Relaxed structures: CaB6

In CaB6, every B atom was replaced by C, Al or P. Each began in the structure of CaB6, and the atoms and the lattice relaxed within its symmetry.

CaB6 (Pm-3m), relaxed in r2SCAN (VASP):
{"group": "Pm-3m", "cell": {"a": 4.139}, "sites": [["B", "6f", 0.2019, 0.5, 0.5], ["Ca", "1a", 0, 0, 0]]}

CaC6 (Pm-3m), unstable to distortion according to a learned potential, relaxed in PBEsol (VASP):
{"group": "Pm-3m", "cell": {"a": 3.917}, "sites": [["C", "6f", 0.1695, 0.5, 0.5], ["Ca", "1a", 0, 0, 0]]}

CaAl6 (Pm-3m), unstable to distortion according to a learned potential, relaxed in PBEsol (VASP):
{"group": "Pm-3m", "cell": {"a": 6.12}, "sites": [["Al", "6f", 0.1989, 0.5, 0.5], ["Ca", "1a", 0, 0, 0]]}

CaP6 (Pm-3m), unstable to distortion according to a learned potential, relaxed in r2SCAN (VASP):
{"group": "Pm-3m", "cell": {"a": 5.767}, "sites": [["Ca", "1a", 0, 0, 0], ["P", "6f", 0.1737, 0.5, 0.5]]}

CaP6 (Pm-3m), unstable to distortion according to a learned potential, relaxed in PBEsol (VASP):
{"group": "Pm-3m", "cell": {"a": 5.652}, "sites": [["Ca", "1a", 0, 0, 0], ["P", "6f", 0.181, 0.5, 0.5]]}

CaC6 (Pm-3m), held on the lattice of CaB6, relaxed in r2SCAN (VASP):
{"group": "Pm-3m", "cell": {"a": 4.139}, "sites": [["C", "6f", 0.1561, 0.5, 0.5], ["Ca", "1a", 0, 0, 0]]}

CaC6 (Pm-3m), held on the lattice of CaB6, relaxed in PBEsol (VASP):
{"group": "Pm-3m", "cell": {"a": 4.129}, "sites": [["C", "6f", 0.1588, 0.5, 0.5], ["Ca", "1a", 0, 0, 0]]}
